Trigonal VSi4C5 from first principles

VSi4C5 was modelled from TiSi4C5 (R3m; itself made from SiC by substitution) by replacing Ti by V.

We optimised the atoms and lattice with plane-wave PBE in VASP, keeping the symmetry. For comparison we relaxed it with the machine-learned potential PET-OMat-S.

Computing times, on virtual CPUs of a shared server
Method | k-points | One run
PBE (VASP) | 11×11×11 | 4.4 min on 8 CPUs
PET-OMat-S | n/a | under 1 s on 1 CPU
One run is the wall time to compute the 10-atom cell from scratch, at fixed geometry with those k-points, plus any analysis of its bands, orbitals and charges, which differs between methods.

The density of states is a broadened average over interpolated bands, and can be 20% or more from the value at the Fermi level itself. The formation energy's elemental references include diamond-cubic C. The spins were started parallel, and another order may lie lower.

{"space_group": "R3m (No. 160, hexagonal axes)", "abc_angstrom": [3.099, 3.099, 38.707], "angles": [90, 90, 120], "sites": [["C", "3a", 0, 0, 0.1319], ["C", "3a", 0, 0, 0.4], ["C", "3a", 0, 0, 0.6027], ["C", "3a", 0, 0, 0.8639], ["C", "3a", 0, 0, 0.0011], ["Si", "3a", 0, 0, 0.0827], ["Si", "3a", 0, 0, 0.3506], ["Si", "3a", 0, 0, 0.8148], ["Si", "3a", 0, 0, 0.9516], ["V", "3a", 0, 0, 0.5507]]}

Property | PBE | PET-OMat-S
Formation energy (eV/atom) | −0.134 | −0.125
Spin moment per atom (μB) | 0.06 | n/a
Volume per atom (Å³) | 10.73 | 10.72
Bulk modulus (GPa) | n/a | 203
Density of states at E_F (states/eV per atom) | 0.21 | n/a

It has no band gap in PBE, and the states at the Fermi level are mainly V d.

At 0 K, PET-OMat-S finds no imaginary vibration in a supercell of 40 atoms.